Relaxed structures: ZrSSe

In ZrSSe, one S atom in 8 was replaced by Cl, Te or Bi. All runs used one cell of 24 atoms, in which the atoms and the lattice relaxed.

ZrSSe (P63mc), relaxed in r2SCAN+D3(BJ):
{"group": "P6_3mc", "cell": {"a": 3.733, "c": 12.16}, "sites": [["S", "2b", "1/3", "2/3", 0.3863], ["Se", "2a", 0, 0, 0.1328], ["Zr", "2b", "1/3", "2/3", 0]]}

ZrSSe (P63mc), relaxed in rVV10:
{"group": "P6_3mc", "cell": {"a": 3.768, "c": 12.15}, "sites": [["S", "2b", "1/3", "2/3", 0.1154], ["Se", "2a", 0, 0, 0.3648], ["Zr", "2b", "1/3", "2/3", 0.5007]]}

Cl substituting for S in ZrSSe (P63mc), 1 in 8, spin-polarized, relaxed in r2SCAN+D3(BJ):
{"group": "P3m1", "cell": {"a": 7.444, "c": 12.216}, "sites": [["Cl", "1b", "1/3", "2/3", 0.8789], ["S", "1a", 0, 0, 0.3858], ["S", "3d", 0.0001, 0.5001, 0.3859], ["S", "3d", 0.3353, 0.1676, 0.886], ["Se", "1c", "2/3", "1/3", 0.1381], ["Se", "1c", "2/3", "1/3", 0.6321], ["Se", "3d", 0.1666, 0.3331, 0.6321], ["Se", "3d", 0.1679, 0.3359, 0.132], ["Zr", "1a", 0, 0, 0.0008], ["Zr", "1b", "1/3", "2/3", 0.4995], ["Zr", "3d", 0.3335, 0.1668, 0.4995], ["Zr", "3d", 0.5055, 0.0111, 0.0037]]}

Cl substituting for S in ZrSSe (P63mc), 1 in 8, spin-polarized, relaxed in rVV10:
{"group": "P3m1", "cell": {"a": 7.515, "c": 12.207}, "sites": [["Cl", "1b", "1/3", "2/3", 0.8768], ["S", "1a", 0, 0, 0.3841], ["S", "3d", 0.0002, 0.5001, 0.3843], ["S", "3d", 0.3353, 0.1677, 0.8841], ["Se", "1c", "2/3", "1/3", 0.1404], ["Se", "1c", "2/3", "1/3", 0.6346], ["Se", "3d", 0.1665, 0.3329, 0.6346], ["Se", "3d", 0.168, 0.336, 0.1341], ["Zr", "1a", 0, 0, 0], ["Zr", "1b", "1/3", "2/3", 0.4993], ["Zr", "3d", 0.3335, 0.1668, 0.4989], ["Zr", "3d", 0.5057, 0.0114, 0.0031]]}

Te substituting for S in ZrSSe (P63mc), 1 in 8, relaxed in r2SCAN+D3(BJ):
{"group": "P3m1", "cell": {"a": 7.503, "c": 12.422}, "sites": [["S", "1a", 0, 0, 0.3851], ["S", "3d", 0.333, 0.1665, 0.8967], ["S", "3d", 0.5002, 0.0003, 0.385], ["Se", "1c", "2/3", "1/3", 0.1393], ["Se", "1c", "2/3", "1/3", 0.626], ["Se", "3d", 0.1664, 0.3328, 0.6246], ["Se", "3d", 0.1674, 0.3348, 0.136], ["Te", "1b", "1/3", "2/3", 0.8596], ["Zr", "1a", 0, 0, 0.0049], ["Zr", "1b", "1/3", "2/3", 0.4941], ["Zr", "3d", 0.3334, 0.1667, 0.4958], ["Zr", "3d", 0.5028, 0.0056, 0.0099]]}

Te substituting for S in ZrSSe (P63mc), 1 in 8, relaxed in rVV10:
{"group": "P3m1", "cell": {"a": 7.571, "c": 12.41}, "sites": [["S", "1a", 0, 0, 0.3836], ["S", "3d", 0.3331, 0.1665, 0.8948], ["S", "3d", 0.5003, 0.0006, 0.3833], ["Se", "1c", "2/3", "1/3", 0.1417], ["Se", "1c", "2/3", "1/3", 0.6289], ["Se", "3d", 0.1664, 0.3328, 0.627], ["Se", "3d", 0.1674, 0.3347, 0.1382], ["Te", "1b", "1/3", "2/3", 0.8569], ["Zr", "1a", 0, 0, 0.0032], ["Zr", "1b", "1/3", "2/3", 0.4927], ["Zr", "3d", 0.3333, 0.1666, 0.4955], ["Zr", "3d", 0.5028, 0.0056, 0.0097]]}

Bi substituting for S in ZrSSe (P63mc), 1 in 8, spin-polarized, relaxed in r2SCAN+D3(BJ):
{"group": "P3m1", "cell": {"a": 7.463, "c": 12.455}, "sites": [["Bi", "1b", "1/3", "2/3", 0.8448], ["S", "1a", 0, 0, 0.386], ["S", "3d", 0.3344, 0.1672, 0.8947], ["S", "3d", 0.5008, 0.0016, 0.3852], ["Se", "1c", "2/3", "1/3", 0.142], ["Se", "1c", "2/3", "1/3", 0.6278], ["Se", "3d", 0.1657, 0.3314, 0.137], ["Se", "3d", 0.1672, 0.3344, 0.6258], ["Zr", "1a", 0, 0, 0.0012], ["Zr", "1b", "1/3", "2/3", 0.4917], ["Zr", "3d", 0.3331, 0.1665, 0.4974], ["Zr", "3d", 0.5027, 0.0053, 0.013]]}

Bi substituting for S in ZrSSe (P63mc), 1 in 8, spin-polarized, relaxed in rVV10:
{"group": "P3m1", "cell": {"a": 7.538, "c": 12.439}, "sites": [["Bi", "1b", "1/3", "2/3", 0.8422], ["S", "1a", 0, 0, 0.3849], ["S", "3d", 0.3344, 0.1672, 0.8932], ["S", "3d", 0.5012, 0.0025, 0.3833], ["Se", "1c", "2/3", "1/3", 0.1447], ["Se", "1c", "2/3", "1/3", 0.6308], ["Se", "3d", 0.1658, 0.3316, 0.1392], ["Se", "3d", 0.1676, 0.3353, 0.628], ["Zr", "1a", 0, 0, 0.9999], ["Zr", "1b", "1/3", "2/3", 0.4892], ["Zr", "3d", 0.3332, 0.1666, 0.4972], ["Zr", "3d", 0.503, 0.006, 0.0128]]}
